Relaxed structures: HfZrNbSe6

In HfZrNbSe6, every Zr atom was replaced by Mo, Sn or Ta. Each began in the structure of HfZrNbSe6, and the atoms and the lattice relaxed within its symmetry.

HfZrNbSe6 (P3m1), relaxed in rev-vdW-DF2 (VASP):
{"group": "P3m1", "cell": {"a": 3.659, "c": 18.452}, "sites": [["Hf", "1a", 0, 0, 0.3319], ["Nb", "1a", 0, 0, 0.9998], ["Se", "1b", "1/3", "2/3", 0.2442], ["Se", "1b", "1/3", "2/3", 0.5792], ["Se", "1b", "1/3", "2/3", 0.9137], ["Se", "1c", "2/3", "1/3", 0.086], ["Se", "1c", "2/3", "1/3", 0.4193], ["Se", "1c", "2/3", "1/3", 0.7576], ["Zr", "1a", 0, 0, 0.6683]]}
